Relaxed structures: LiI

The crystal structure of LiI was changed from rocksalt to wurtzite, CsCl type, zinc blende or P63/mmc. The composition was held, and the atoms and the lattice relaxed within each structure's symmetry.

LiI (Fm-3m), relaxed in SCAN (VASP):
{"group": "Fm-3m", "cell": {"a": 6.004}, "sites": [["I", "4b", 0, 0, 0.5], ["Li", "4a", 0, 0, 0]]}

LiI (P63mc), relaxed in PBEsol (Quantum ESPRESSO):
{"group": "P6_3mc", "cell": {"a": 4.494, "c": 7.265}, "sites": [["I", "2b", "1/3", "2/3", 0.3765], ["Li", "2b", "1/3", "2/3", 0.9985]]}

LiI (P63mc), relaxed in SCAN (VASP):
{"group": "P6_3mc", "cell": {"a": 4.532, "c": 7.35}, "sites": [["I", "2b", "1/3", "2/3", 0.3759], ["Li", "2b", "1/3", "2/3", 0.9991]]}

LiI (Pm-3m), unstable to distortion according to a learned potential, relaxed in PBEsol (Quantum ESPRESSO):
{"group": "Pm-3m", "cell": {"a": 3.809}, "sites": [["I", "1b", 0.5, 0.5, 0.5], ["Li", "1a", 0, 0, 0]]}

LiI (Pm-3m), unstable to distortion according to a learned potential, relaxed in SCAN (VASP):
{"group": "Pm-3m", "cell": {"a": 3.884}, "sites": [["I", "1b", 0.5, 0.5, 0.5], ["Li", "1a", 0, 0, 0]]}

LiI (F-43m), relaxed in PBEsol (Quantum ESPRESSO):
{"group": "F-43m", "cell": {"a": 6.33}, "sites": [["I", "4d", 0.25, 0.25, 0.75], ["Li", "4a", 0, 0, 0]]}

LiI (F-43m), relaxed in SCAN (VASP):
{"group": "F-43m", "cell": {"a": 6.392}, "sites": [["I", "4d", 0.25, 0.25, 0.75], ["Li", "4a", 0, 0, 0]]}

LiI (P63/mmc), relaxed in PBEsol (Quantum ESPRESSO):
{"group": "P6_3/mmc", "cell": {"a": 4.154, "c": 6.844}, "sites": [["I", "2c", "1/3", "2/3", 0.25], ["Li", "2a", 0, 0, 0]]}

LiI (P63/mmc), relaxed in SCAN (VASP):
{"group": "P6_3/mmc", "cell": {"a": 4.223, "c": 6.976}, "sites": [["I", "2c", "1/3", "2/3", 0.25], ["Li", "2a", 0, 0, 0]]}
